Relaxed structures: In3Ga2Sb5

In In3Ga2Sb5, every Sb atom was replaced by N, P or As. Each began in the structure of In3Ga2Sb5, and the atoms and the lattice relaxed within its symmetry.

In3Ga2N5 (I-4m2), relaxed in r2SCAN (VASP):
{"group": "I-4m2", "cell": {"a": 3.381, "c": 24.22}, "sites": [["Ga", "4e", 0, 0, 0.0977], ["In", "2b", 0, 0, 0.5], ["In", "4e", 0, 0, 0.3045], ["N", "2c", 0, 0.5, 0.25], ["N", "4f", 0, 0.5, 0.0548], ["N", "4f", 0, 0.5, 0.6407]]}

In3Ga2N5 (I-4m2), relaxed in PBEsol (VASP):
{"group": "I-4m2", "cell": {"a": 3.373, "c": 24.152}, "sites": [["Ga", "4e", 0, 0, 0.0978], ["In", "2b", 0, 0, 0.5], ["In", "4e", 0, 0, 0.3044], ["N", "2c", 0, 0.5, 0.25], ["N", "4f", 0, 0.5, 0.0548], ["N", "4f", 0, 0.5, 0.6407]]}

In3Ga2P5 (I-4m2), relaxed in r2SCAN (VASP):
{"group": "I-4m2", "cell": {"a": 4.035, "c": 28.782}, "sites": [["Ga", "4e", 0, 0, 0.0985], ["In", "2b", 0, 0, 0.5], ["In", "4e", 0, 0, 0.303], ["P", "2c", 0, 0.5, 0.25], ["P", "4f", 0, 0.5, 0.0534], ["P", "4f", 0, 0.5, 0.6436]]}

In3Ga2P5 (I-4m2), relaxed in PBEsol (VASP):
{"group": "I-4m2", "cell": {"a": 4.022, "c": 28.657}, "sites": [["Ga", "4e", 0, 0, 0.4015], ["In", "2a", 0, 0, 0], ["In", "4e", 0, 0, 0.197], ["P", "2d", 0, 0.5, 0.75], ["P", "4f", 0, 0.5, 0.1435], ["P", "4f", 0, 0.5, 0.5534]]}

In3Ga2As5 (I-4m2), relaxed in r2SCAN (VASP):
{"group": "I-4m2", "cell": {"a": 4.187, "c": 29.804}, "sites": [["As", "2c", 0, 0.5, 0.25], ["As", "4f", 0, 0.5, 0.0532], ["As", "4f", 0, 0.5, 0.6439], ["Ga", "4e", 0, 0, 0.0985], ["In", "2b", 0, 0, 0.5], ["In", "4e", 0, 0, 0.3028]]}

In3Ga2As5 (I-4m2), relaxed in PBEsol (VASP):
{"group": "I-4m2", "cell": {"a": 4.18, "c": 29.705}, "sites": [["As", "2c", 0, 0.5, 0.25], ["As", "4f", 0, 0.5, 0.0531], ["As", "4f", 0, 0.5, 0.644], ["Ga", "4e", 0, 0, 0.0986], ["In", "2b", 0, 0, 0.5], ["In", "4e", 0, 0, 0.3028]]}

In3Ga2As5 (I-4m2), held on the lattice of In3Ga2Sb5, relaxed in r2SCAN (VASP):
{"group": "I-4m2", "cell": {"a": 4.518, "c": 31.996}, "sites": [["As", "2c", 0, 0.5, 0.25], ["As", "4f", 0, 0.5, 0.0525], ["As", "4f", 0, 0.5, 0.6449], ["Ga", "4e", 0, 0, 0.0987], ["In", "2b", 0, 0, 0.5], ["In", "4e", 0, 0, 0.3024]]}

In3Ga2As5 (I-4m2), held on the lattice of In3Ga2Sb5, relaxed in PBEsol (VASP):
{"group": "I-4m2", "cell": {"a": 4.499, "c": 31.783}, "sites": [["As", "2c", 0, 0.5, 0.25], ["As", "4f", 0, 0.5, 0.0526], ["As", "4f", 0, 0.5, 0.645], ["Ga", "4e", 0, 0, 0.0988], ["In", "2b", 0, 0, 0.5], ["In", "4e", 0, 0, 0.3024]]}
